Relaxed structures from a DFT study of Ge on In's site in InN (P63mc)

They can include metastable forms, forms that only their symmetry keeps from distorting, and reference structures, such as a clean host or a free molecule. Many lattices were held, and may come from another functional.

A supercell with the defect (1 Ge, 35 In and 36 N atoms, charge +1), relaxed in r2SCAN:
72
Lattice="10.6553 0 0 5.3277 9.2278 0 0 0 11.4581" pbc="T T T"
Ge 10.659 2.054 0
In 10.659 8.206 0.002
N 10.652 2.047 1.924
N 3.549 2.051 2.153
N 7.1 2.05 2.153
N 5.324 5.123 2.164
N 8.873 5.122 2.153
N 12.43 5.122 2.153
N 7.098 8.198 2.153
N 10.652 8.199 2.17
N 14.206 8.197 2.153
In 1.768 1.024 2.804
In 8.879 1.024 2.804
In 10.651 4.094 2.804
In 5.324 1.023 2.858
In 3.55 4.099 2.864
In 7.098 4.099 2.864
In 5.324 7.172 2.864
In 8.875 7.174 2.859
In 12.428 7.174 2.859
N 1.768 1.035 4.977
N 5.331 1.033 5.034
N 8.895 1.035 4.977
N 3.55 4.101 5.036
N 7.112 4.101 5.036
N 10.659 4.091 4.977
N 5.331 7.186 5.036
N 8.879 7.177 5.034
N 12.439 7.178 5.034
In 3.544 2.047 5.717
In 7.119 2.048 5.717
In 10.659 2.054 5.699
In 5.331 5.13 5.713
In 8.895 5.123 5.717
In 12.424 5.123 5.717
In 7.107 8.219 5.717
In 10.659 8.206 5.717
In 14.211 8.219 5.717
N 3.53 2.035 7.908
N 7.118 2.035 7.908
N 10.652 2.047 7.861
N 5.324 5.123 7.885
N 8.896 5.114 7.908
N 12.408 5.114 7.908
N 7.102 8.221 7.908
N 10.652 8.199 7.892
N 14.202 8.221 7.908
In 1.742 1.04 8.603
In 5.324 1.019 8.576
In 8.906 1.04 8.603
In 3.549 4.099 8.569
In 7.099 4.099 8.569
In 10.652 4.063 8.603
In 5.324 7.173 8.569
In 8.878 7.175 8.576
In 12.425 7.175 8.576
N 3.557 4.105 10.742
N 7.106 4.105 10.742
N 5.331 7.178 10.742
N 5.331 1.034 10.76
N 1.587 1.139 10.834
N 9.075 1.139 10.834
N 10.659 3.882 10.834
N 8.878 7.177 10.76
N 12.44 7.177 10.76
In 5.331 5.13 11.449
In 3.536 2.073 11.45
In 7.127 2.073 11.45
In 8.876 5.103 11.45
In 12.442 5.103 11.45
In 7.081 8.214 11.45
In 14.237 8.213 11.45

A supercell with the defect (1 Ge, 95 In and 96 N atoms, charge +1), relaxed in r2SCAN:
192
Lattice="14.2071 0 0 7.1036 12.3037 0 0 0 17.1871" pbc="T T T"
N 14.207 2.05 1.921
N 7.103 2.049 2.154
N 3.545 2.052 2.154
N 10.661 2.053 2.154
N 5.327 5.126 2.158
N 8.877 5.126 2.158
N 12.431 5.12 2.153
N 15.982 5.12 2.154
N 7.103 8.2 2.158
N 10.655 8.202 2.154
N 14.206 8.202 2.161
N 17.757 8.202 2.154
N 8.874 11.281 2.153
N 12.431 11.277 2.161
N 15.982 11.278 2.161
N 19.539 11.282 2.154
In 1.767 1.029 2.809
In 5.327 1.024 2.85
In 8.879 1.024 2.85
In 12.438 1.029 2.81
In 14.206 4.092 2.81
In 12.431 7.177 2.85
In 15.982 7.177 2.85
In 10.655 10.252 2.85
In 17.758 10.253 2.85
In 3.557 4.104 2.856
In 7.102 4.1 2.855
In 10.648 4.104 2.855
In 5.326 7.177 2.855
In 8.879 7.177 2.855
In 7.103 10.245 2.855
In 14.206 10.252 2.858
N 1.76 1.036 4.979
N 5.326 1.027 5.021
N 8.883 1.027 5.021
N 12.448 1.036 4.979
N 3.552 4.102 5.022
N 7.104 4.102 5.027
N 10.656 4.102 5.022
N 14.208 4.083 4.979
N 5.328 7.178 5.027
N 8.881 7.178 5.027
N 12.433 7.176 5.021
N 15.983 7.176 5.021
N 7.105 10.254 5.021
N 10.654 10.256 5.021
N 14.208 10.254 5.029
N 17.762 10.256 5.021
In 3.546 2.05 5.703
In 7.104 2.05 5.719
In 10.663 2.05 5.704
In 14.208 2.052 5.726
In 5.328 5.127 5.721
In 8.88 5.127 5.721
In 12.437 5.123 5.704
In 15.979 5.123 5.704
In 7.104 8.204 5.721
In 10.657 8.204 5.719
In 14.208 8.202 5.719
In 17.759 8.204 5.719
In 8.878 11.286 5.703
In 12.431 11.28 5.719
In 15.985 11.28 5.719
In 19.538 11.286 5.703
N 3.547 2.048 7.878
N 7.103 2.048 7.892
N 10.658 2.049 7.878
N 14.206 2.05 7.892
N 5.324 5.124 7.895
N 8.881 5.124 7.895
N 12.433 5.123 7.878
N 15.979 5.123 7.878
N 7.103 8.205 7.895
N 10.656 8.203 7.892
N 14.206 8.2 7.893
N 17.756 8.203 7.892
N 8.878 11.281 7.878
N 12.429 11.279 7.893
N 15.984 11.279 7.893
N 19.535 11.281 7.878
In 1.778 1.022 8.582
In 5.323 1.027 8.582
In 8.882 1.027 8.582
In 12.427 1.022 8.582
In 3.545 4.097 8.581
In 7.102 4.099 8.582
In 10.66 4.097 8.582
In 14.206 4.105 8.582
In 5.325 7.177 8.581
In 8.88 7.177 8.582
In 12.43 7.173 8.582
In 15.982 7.173 8.582
In 7.103 10.258 8.581
In 10.651 10.254 8.582
In 14.206 10.252 8.581
In 17.761 10.254 8.582
N 1.779 1.024 10.755
N 5.324 1.029 10.761
N 8.885 1.029 10.761
N 12.43 1.025 10.755
N 3.546 4.098 10.763
N 7.104 4.1 10.757
N 10.663 4.098 10.763
N 14.208 4.105 10.755
N 5.327 7.179 10.756
N 8.882 7.179 10.756
N 12.432 7.172 10.761
N 15.984 7.172 10.761
N 7.104 10.261 10.763
N 10.651 10.256 10.761
N 14.208 10.254 10.756
N 17.765 10.256 10.761
In 7.104 2.05 11.447
In 14.208 2.051 11.422
In 5.328 5.127 11.439
In 8.881 5.127 11.439
In 7.104 8.204 11.439
In 10.657 8.204 11.447
In 14.208 8.203 11.445
In 17.759 8.204 11.447
In 12.432 11.279 11.445
In 15.984 11.279 11.445
In 3.548 2.048 11.458
In 10.661 2.049 11.458
In 12.437 5.125 11.458
In 15.979 5.125 11.458
In 8.88 11.284 11.458
In 19.536 11.285 11.458
N 3.532 2.041 13.647
N 7.103 2.046 13.626
N 10.673 2.042 13.647
N 14.206 2.049 13.591
N 5.326 5.125 13.615
N 8.879 5.125 13.615
N 12.447 5.113 13.647
N 15.966 5.113 13.647
N 7.103 8.202 13.615
N 10.658 8.203 13.626
N 14.206 8.201 13.621
N 17.755 8.203 13.626
N 8.876 11.297 13.647
N 12.43 11.278 13.621
N 15.983 11.278 13.621
N 19.537 11.298 13.647
In 1.743 1.043 14.327
In 5.324 1.022 14.311
In 8.882 1.022 14.311
In 12.462 1.043 14.327
In 3.555 4.103 14.306
In 7.103 4.101 14.306
In 10.65 4.103 14.306
In 14.206 4.064 14.327
In 5.327 7.176 14.306
In 8.878 7.176 14.306
In 12.434 7.175 14.311
In 15.978 7.175 14.311
In 7.103 10.247 14.306
In 10.655 10.256 14.311
In 14.207 10.252 14.307
In 17.758 10.256 14.311
N 5.293 1.032 16.489
N 8.916 1.032 16.489
N 3.552 4.102 16.477
N 7.105 4.1 16.48
N 10.657 4.102 16.478
N 12.444 7.145 16.49
N 15.972 7.144 16.49
N 5.326 7.179 16.48
N 8.883 7.179 16.48
N 7.105 10.254 16.478
N 10.634 10.281 16.49
N 14.209 10.254 16.484
N 17.783 10.281 16.489
N 1.578 1.142 16.559
N 12.631 1.141 16.559
N 14.209 3.871 16.559
In 7.105 2.05 17.17
In 3.519 2.07 17.18
In 10.69 2.07 17.18
Ge 14.208 2.051 17.184
In 5.331 5.129 17.174
In 8.878 5.129 17.174
In 12.434 5.09 17.179
In 15.983 5.089 17.18
In 7.105 8.2 17.174
In 10.658 8.204 17.171
In 14.208 8.201 17.18
In 17.758 8.204 17.17
In 8.849 11.299 17.179
In 12.43 11.281 17.18
In 15.987 11.281 17.18
In 19.569 11.299 17.18

A supercell with the defect (1 Ge, 35 In and 36 N atoms, charge +1), relaxed in HSE06 with r2SCAN's correction to the forces for the k-mesh:
72
Lattice="10.6243 0 0 5.3121 9.2009 0 0 0 11.4247" pbc="T T T"
In 10.628 8.182 0.002
N 10.621 2.041 1.919
N 3.538 2.045 2.147
N 7.08 2.045 2.147
N 8.847 5.107 2.147
N 12.394 5.107 2.147
N 7.077 8.174 2.148
N 14.165 8.174 2.148
N 5.309 5.108 2.158
N 10.621 8.175 2.164
In 1.765 1.02 2.795
In 5.309 1.02 2.85
In 8.852 1.021 2.795
In 10.62 4.083 2.795
In 8.85 7.153 2.85
In 12.392 7.153 2.85
In 3.539 4.087 2.856
In 7.077 4.087 2.856
In 5.309 7.151 2.856
N 1.763 1.032 4.962
N 5.316 1.03 5.019
N 8.869 1.032 4.962
N 3.54 4.089 5.022
N 7.091 4.089 5.022
N 10.628 4.079 4.962
N 5.316 7.164 5.022
N 8.853 7.157 5.019
N 12.403 7.157 5.019
In 3.534 2.042 5.7
In 7.098 2.042 5.7
In 10.628 2.048 5.68
In 5.316 5.115 5.697
In 8.868 5.109 5.7
In 12.388 5.109 5.7
In 7.087 8.195 5.7
In 10.628 8.182 5.7
In 14.17 8.195 5.7
N 10.621 2.042 7.838
N 3.521 2.03 7.885
N 7.097 2.03 7.885
N 5.309 5.109 7.864
N 8.869 5.099 7.885
N 12.373 5.099 7.885
N 7.081 8.197 7.885
N 10.621 8.176 7.87
N 14.161 8.197 7.885
In 3.538 4.087 8.545
In 7.078 4.087 8.544
In 5.308 7.152 8.545
In 1.737 1.037 8.575
In 5.308 1.017 8.552
In 8.88 1.037 8.575
In 10.62 4.052 8.575
In 8.852 7.155 8.552
In 12.389 7.155 8.552
N 5.316 1.031 10.73
N 3.546 4.093 10.712
N 7.085 4.093 10.712
N 5.316 7.158 10.712
N 8.852 7.156 10.73
N 12.404 7.156 10.73
N 1.584 1.135 10.801
N 9.048 1.135 10.801
N 10.628 3.872 10.801
Ge 10.628 2.048 11.423
In 3.526 2.068 11.418
In 7.106 2.068 11.418
In 5.316 5.115 11.415
In 8.849 5.088 11.418
In 12.407 5.088 11.418
In 7.059 8.188 11.418
In 14.196 8.188 11.418

A supercell with the defect (1 Ge, 35 In and 36 N atoms, charge +1), relaxed in PBEsol with r2SCAN's correction to the forces for the k-mesh:
72
Lattice="10.6145 0 0 5.3072 9.1924 0 0 0 11.4318" pbc="T T T"
In 10.619 8.175 0.003
N 10.611 2.039 1.93
N 3.535 2.042 2.148
N 7.072 2.042 2.148
N 8.838 5.103 2.148
N 12.382 5.102 2.148
N 7.071 8.165 2.148
N 14.152 8.165 2.148
N 5.303 5.103 2.158
N 10.611 8.167 2.164
In 1.762 1.02 2.801
In 8.845 1.02 2.8
In 10.61 4.078 2.801
In 5.303 1.019 2.854
In 3.535 4.083 2.859
In 7.07 4.083 2.859
In 5.303 7.144 2.858
In 8.841 7.146 2.854
In 12.38 7.146 2.854
N 1.762 1.031 4.966
N 5.312 1.029 5.021
N 8.861 1.031 4.966
N 3.537 4.086 5.023
N 7.085 4.086 5.023
N 10.619 4.076 4.966
N 5.311 7.158 5.023
N 8.845 7.15 5.021
N 12.392 7.151 5.021
In 3.531 2.04 5.705
In 7.092 2.04 5.705
In 10.619 2.047 5.688
In 5.311 5.111 5.701
In 8.861 5.104 5.706
In 12.376 5.104 5.705
In 7.08 8.188 5.705
In 10.618 8.175 5.705
In 14.157 8.188 5.705
N 10.611 2.039 7.844
N 3.518 2.027 7.887
N 7.09 2.027 7.887
N 5.303 5.103 7.866
N 8.86 5.095 7.888
N 12.361 5.095 7.887
N 7.074 8.188 7.887
N 10.611 8.167 7.872
N 14.147 8.188 7.887
In 1.737 1.034 8.583
In 5.303 1.015 8.558
In 8.869 1.034 8.583
In 10.611 4.05 8.583
In 3.535 4.083 8.55
In 7.071 4.083 8.55
In 5.303 7.146 8.55
In 8.844 7.148 8.558
In 12.377 7.148 8.558
N 5.311 1.03 10.734
N 3.543 4.089 10.716
N 7.079 4.09 10.716
N 8.845 7.15 10.734
N 12.393 7.15 10.734
N 5.311 7.151 10.716
N 1.593 1.129 10.803
N 9.03 1.128 10.804
N 10.618 3.88 10.804
Ge 10.619 2.047 11.43
In 3.524 2.065 11.425
In 7.098 2.065 11.425
In 5.311 5.11 11.424
In 8.842 5.087 11.425
In 12.394 5.086 11.425
In 7.056 8.181 11.425
In 14.181 8.181 11.425
